Computed properties of Hg2AgF3 (P-3m1)

Hg2AgF3 was modelled from Li2AgF3 (P-3m1; itself made from LiF by substitution) by replacing Li by Hg.

Quantum ESPRESSO relaxed the cell in PBEsol, with GBRV 1.5 ultrasoft PBEsol pseudopotentials, cutoffs of 50 Ry for the orbitals and 400 Ry for the density, and Gaussian smearing of 0.1 eV. A copy was also relaxed with the machine-learned potential SevenNet-0.

Computing times, on virtual CPUs of a shared server
Method | k-points | One run
PBEsol (Quantum ESPRESSO) | 13×13×4 | 2.2 min on 8 CPUs
SCAN (VASP) | 13×13×4 | not given
SevenNet-0 | n/a | under 1 s on 1 CPU
One run is the wall time to compute the 6-atom cell from scratch, at fixed geometry with those k-points, plus any analysis of its bands, orbitals and charges, which differs between methods.

An atom moved by 0.8 Å as the cell relaxed, so its bonds may not be those that it was built with. The cell's proportions changed by 29% as it relaxed. A machine-learned potential finds that this structure, once disturbed, distorts and gains at least 188 meV per atom. The density of states is a broadened average over interpolated bands, and can be 20% or more from the value at the Fermi level itself.

The crystal is trigonal (P-3m1). Its primitive cell in POSCAR format:
Hg2AgF3
1.0
3.0631 0 0
-1.5316 2.6528 0
0 0 11.0169
Hg F Ag
2 3 1
Direct
0.3333 0.6667 0.674
0.6667 0.3333 0.326
0.6667 0.3333 0.8506
0.3333 0.6667 0.1494
0 0 0.5
0 0 0

At 0 K, SevenNet-0 finds it unstable, with imaginary vibration at the zone centre (down to 128i cm⁻¹).

Method | Formation energy (eV/atom) | Volume per atom (Å³) | Density of states at E_F (states/eV per atom)
PBEsol | −0.887 | 14.92 | 0.27
SevenNet-0 | −0.942 | 16.03 | n/a

It has no band gap in PBEsol, and the states at the Fermi level are mainly F p and Hg s.